Relaxed structures: RuCoNi2Si8

One point defect at a time was put into RuCoNi2Si8: Si vacancy (site 1 of 2); Ru-on-Si antisite (site 1 of 2); Ni-on-Si antisite (site 2 of 2). The perfect cell has 24 atoms. Its lattice was held, and the atoms relaxed.

RuCoNi2Si8 (I4/mmm), relaxed in r2SCAN:
{"group": "I4/mmm", "cell": {"a": 5.429, "c": 10.823}, "sites": [["Co", "2b", 0, 0, 0.5], ["Ni", "4d", 0, 0.5, 0.25], ["Ru", "2a", 0, 0, 0], ["Si", "16m", 0.2419, 0.2419, 0.3736]]}

RuCoNi2Si8 (started in I4/mmm), relaxed in PBEsol (doubtful: it relaxed to a cell whose proportions differ from the given one's by over 8%):
{"group": "Fmmm", "cell": {"a": 7.676, "b": 7.676, "c": 10.814}, "sites": [["Co", "4b", 0, 0, 0.5], ["Ni", "8f", 0.25, 0.25, 0.25], ["Ru", "4a", 0, 0, 0], ["Si", "16m", 0, 0.2421, 0.3735], ["Si", "16n", 0.2421, 0, 0.3737]]}

A neutral Si vacancy (site 1 of 2) in RuCoNi2Si8 (I4/mmm), 24-atom cell, relaxed in r2SCAN:
23
Lattice="-2.7144 2.7144 -5.4114 -2.7144 2.7144 5.4114 5.4289 5.4289 0" pbc="T T T"
Co 0.007 5.436 -5.386
Si -1.383 4.046 -4.167
Si 1.304 6.733 -3.942
Ni 2.768 5.419 -2.613
Ni -0.01 8.196 -2.613
Si -1.378 1.457 -1.381
Si 1.38 3.992 -1.385
Si -3.972 4.051 -1.381
Si -1.37 4.059 -1.383
Si -1.437 6.809 -1.385
Si 1.423 6.852 -1.335
Co -2.681 2.748 -0.004
Ru 0.024 5.453 0.008
Si -1.39 4.039 1.349
Si 1.411 4.072 1.414
Si -1.357 6.84 1.414
Si 4.018 6.802 1.357
Si 1.422 6.851 1.394
Si 1.373 9.446 1.357
Ni 0.019 2.683 2.643
Ni -2.746 5.447 2.643
Si -1.335 4.094 4.023
Ru 2.597 8.026 5.33

A neutral Si vacancy (site 1 of 2) in RuCoNi2Si8 (I4/mmm), 24-atom cell, relaxed in PBEsol (doubtful: it relaxed to a cell whose proportions differ from the given one's by over 8%):
23
Lattice="-2.7138 2.7138 -5.407 -2.7138 2.7138 5.407 5.4277 5.4277 0" pbc="T T T"
Co 0.002 5.429 -5.377
Si -1.387 4.041 -4.162
Si 1.302 6.73 -3.943
Ni 2.768 5.416 -2.611
Ni -0.011 8.196 -2.611
Si -1.378 1.454 -1.381
Si -3.974 4.05 -1.381
Si 1.391 3.993 -1.379
Si -1.365 4.062 -1.382
Si -1.435 6.818 -1.379
Si 1.423 6.851 -1.338
Co -2.681 2.747 -0.003
Ru 0.031 5.459 0.007
Si -1.386 4.042 1.345
Si 1.409 4.069 1.411
Si -1.359 6.837 1.411
Si 1.422 6.85 1.403
Si 4.018 6.797 1.353
Si 1.37 9.446 1.353
Ni 0.018 2.682 2.641
Ni -2.745 5.445 2.641
Si -1.339 4.089 4.019
Ru 2.593 8.021 5.323

A neutral Ru-on-Si antisite (site 1 of 2) in RuCoNi2Si8 (I4/mmm), 24-atom cell, relaxed in r2SCAN:
24
Lattice="-2.7144 2.7144 -5.4114 -2.7144 2.7144 5.4114 5.4289 5.4289 0" pbc="T T T"
Co -0.005 5.424 -5.401
Si -1.329 4.1 -4.08
Si 1.305 6.734 -4.047
Ni -0.014 2.723 -2.687
Ni -2.706 5.415 -2.687
Ni 2.661 5.495 -2.741
Ni 0.066 8.09 -2.741
Si 1.413 4.048 -1.387
Si -1.381 6.842 -1.387
Si 4.002 6.854 -1.382
Si 1.425 9.431 -1.382
Si -1.404 4.025 -1.334
Si 1.415 6.844 -1.346
Ru 0.021 5.449 0.018
Co 2.706 8.135 0.061
Si -1.346 1.404 1.36
Si -1.388 4.041 1.383
Si 1.38 3.988 1.376
Si -4.025 4.083 1.36
Si -1.441 6.809 1.376
Si 1.396 6.825 1.439
Ru 1.303 6.732 3.991
Si -1.313 4.116 4.055
Ru 2.687 8.116 5.36

A neutral Ru-on-Si antisite (site 1 of 2) in RuCoNi2Si8 (I4/mmm), 24-atom cell, relaxed in PBEsol (doubtful: it relaxed to a cell whose proportions differ from the given one's by over 8%):
24
Lattice="-2.7138 2.7138 -5.407 -2.7138 2.7138 5.407 5.4277 5.4277 0" pbc="T T T"
Co -0.006 5.422 -5.396
Si -1.329 4.098 -4.073
Si 1.306 6.734 -4.059
Ni -0.013 2.722 -2.68
Ni -2.705 5.415 -2.68
Ni 2.657 5.498 -2.743
Ni 0.071 8.084 -2.743
Si 1.425 4.05 -1.384
Si 3.998 6.844 -1.381
Si -1.378 6.853 -1.384
Si 1.416 9.426 -1.381
Si -1.404 4.024 -1.33
Si 1.412 6.839 -1.342
Ru 0.02 5.447 0.017
Co 2.702 8.129 0.064
Si -1.343 1.403 1.359
Si -1.389 4.039 1.383
Si 1.379 3.988 1.374
Si -4.025 4.085 1.359
Si -1.439 6.806 1.374
Si 1.393 6.82 1.447
Ru 1.304 6.732 3.983
Si -1.312 4.116 4.051
Ru 2.69 8.117 5.354

A neutral Ni-on-Si antisite (site 2 of 2) in RuCoNi2Si8 (I4/mmm), 24-atom cell, relaxed in r2SCAN:
24
Lattice="-2.7144 2.7144 -5.4114 -2.7144 2.7144 5.4114 5.4289 5.4289 0" pbc="T T T"
Si -1.317 4.162 -4.039
Si 1.267 6.746 -4.039
Ni -0.007 2.728 -2.718
Ni 2.701 5.435 -2.718
Si -1.416 1.416 -1.385
Si -4.046 4.046 -1.359
Si -1.405 4.046 -1.367
Si 1.428 4 -1.386
Si -1.346 6.775 -1.376
Si 1.383 6.834 -1.367
Co -2.68 8.109 -0.056
Ru -0.03 0.03 0.005
Co -2.734 2.734 -0.018
Ru 0.06 5.368 0.029
Si -1.385 6.814 1.337
Si -1.423 1.423 1.368
Si -4.048 4.048 1.367
Si -1.405 4.016 1.373
Ni 1.464 3.965 1.446
Si 1.413 6.834 1.373
Ni -0.045 2.701 2.73
Ni 2.728 5.474 2.73
Si -1.331 4.11 4.035
Si 1.319 6.76 4.035

A neutral Ni-on-Si antisite (site 2 of 2) in RuCoNi2Si8 (I4/mmm), 24-atom cell, relaxed in PBEsol (doubtful: it relaxed to a cell whose proportions differ from the given one's by over 8%):
24
Lattice="-2.7138 2.7138 -5.407 -2.7138 2.7138 5.407 5.4277 5.4277 0" pbc="T T T"
Si -1.316 4.181 -4.039
Si 1.247 6.744 -4.039
Ni -0.007 2.731 -2.717
Ni 2.697 5.434 -2.717
Si -1.413 1.413 -1.383
Si -1.405 4.042 -1.365
Si 1.426 4.001 -1.375
Si -1.342 6.77 -1.398
Si 1.386 6.833 -1.365
Si -4.046 4.046 -1.348
Co -2.672 8.1 -0.073
Ru -0.03 0.03 0.015
Co -2.731 2.731 -0.011
Ru 0.055 5.373 0.022
Si -1.384 6.812 1.334
Si -1.422 1.422 1.368
Si -4.046 4.046 1.367
Si -1.393 4.018 1.373
Ni 1.467 3.961 1.448
Si 1.41 6.821 1.373
Ni -0.052 2.695 2.732
Ni 2.733 5.48 2.732
Si -1.337 4.105 4.032
Si 1.322 6.765 4.032
